Computed properties of BiSbTe2O7 (C2/c)

This crystal was modelled from Bi2Te2O7 (C2/m) by replacing 50% of the Bi by Sb in an ordered pattern, then rearranging the Sb and Bi atoms into a pattern of space group C2/c.

How was it computed?
We optimised the atoms and lattice with plane-wave HSE06 in VASP, keeping the symmetry. For comparison we relaxed it with r2SCAN (VASP) and the machine-learned potential MACE-MPA-0.

Computing times, on virtual CPUs of a shared Intel Xeon server
Method | k-points | One run
HSE06 (VASP) | 2×2×2 | 8.9 min on 16 CPUs
r2SCAN (VASP) | 4×4×3 | 4.2 min on 6 CPUs
MACE-MPA-0 | n/a | under 1 s on 1 CPU
One run is the wall time to compute the 22-atom cell from scratch, at fixed geometry with those k-points, plus any analysis of its bands, orbitals and charges, which differs between methods. Semilocal runs correct the energies, forces and stresses of HSE06 (VASP) for a coarse k-mesh, and a single run's time leaves them out.

A machine-learned potential finds that this structure, once disturbed, distorts and gains at least 10 meV per atom. Spin-orbit coupling is left out of the properties listed below, though the crystal holds Bi, Sb and Te. The HSE06 k-mesh is coarse, which can put its gap about 0.05 eV off.

Where are the atoms?
data_BiSbTe2O7
_symmetry_space_group_name_H-M 'C2/c'
_symmetry_Int_Tables_number 15
_cell_length_a 13.316
_cell_length_b 7.902
_cell_length_c 8.052
_cell_angle_alpha 90
_cell_angle_beta 116.54
_cell_angle_gamma 90
loop_
_atom_site_label
_atom_site_fract_x
_atom_site_fract_y
_atom_site_fract_z
O1 0.25 0.25 0
O2 0.1051 0.25 0.3683
O3 0.1074 0.0718 0.0985
O4 0.1128 0.4377 0.0972
Te1 0.2077 0.251 0.2034
Sb1 0 0.0489 0.25
Bi1 0 0.4743 0.25

What does the calculation predict?
Property | Method and value
Band gap (eV) | HSE06 gives 3.38, r2SCAN gives 2.64
Formation energy (eV/atom) | HSE06 gives −1.093, r2SCAN gives −1.220, MACE-MPA-0 gives −1.305
Volume per atom (Å³) | HSE06 gives 17.23, r2SCAN gives 16.48, MACE-MPA-0 gives 17.40
Harmonic-mean electron mass (m_e) | r2SCAN gives 0.697

In HSE06 the gap is direct in this ordered cell; the valence edge is mainly O p and Sb s.

What is known of its stability?
At 0 K, MACE-MPA-0 finds it unstable against strain. In HSE06 another ordering, of space group C2, lies 7 meV/atom lower.